Crystal record: CdNb2Se6 (P42/mnm)

CdNb2Se6 was built from MgNb2O6 (P42/mnm; itself made from MgTa2O6 by substitution) by replacing O by Se, then replacing Mg by Zn, then replacing Zn by Cd.

How was it computed?
VASP relaxed the cell in PBE, with PBE PAW potentials (Se, Nb_sv, Cd), a 450 eV cutoff, Gaussian smearing of 0.1 eV. That geometry also served for rSCAN (GPAW). A copy was also relaxed with the machine-learned potential SevenNet-0.

Computing times, on virtual CPUs of a shared server
Method | k-points | One run
PBE (VASP) | 5×5×3 | not given
rSCAN (GPAW) | 5×5×3 | 16 min on 8 CPUs
SevenNet-0 | n/a | under 1 s on 1 CPU
One run is the wall time to compute the 18-atom cell from scratch, at fixed geometry with those k-points, plus any analysis of its bands, orbitals and charges, which differs between methods.

A machine-learned potential finds that this structure, once disturbed, distorts and gains at least 57 meV per atom. The density of states is a broadened average over interpolated bands, and can be 20% or more from the value at the Fermi level itself.

Where are the atoms?
data_CdNb2Se6
_symmetry_space_group_name_H-M 'P42/mnm'
_symmetry_Int_Tables_number 136
_cell_length_a 6.443
_cell_length_b 6.443
_cell_length_c 11.317
_cell_angle_alpha 90
_cell_angle_beta 90
_cell_angle_gamma 90
loop_
_atom_site_label
_atom_site_fract_x
_atom_site_fract_y
_atom_site_fract_z
Se1 0.289 0.289 0.3171
Se2 0.3193 0.3193 0
Cd1 0 0 0
Nb1 0 0 0.3216

What does the calculation predict?
Property | Method and value
Formation energy (eV/atom) | PBE gives −0.479, SevenNet-0 gives −0.505
Volume per atom (Å³) | PBE gives 26.10, SevenNet-0 gives 26.17
Density of states within 0.4 eV of E_F (states/eV per atom) | PBE gives 0.38, rSCAN gives 0.28

It has no band gap in PBE, and the states at the Fermi level are mainly Se p and Nb d.

What is known of its stability?
At 0 K, SevenNet-0 finds it unstable, with imaginary vibration at the zone centre (down to 67i cm⁻¹).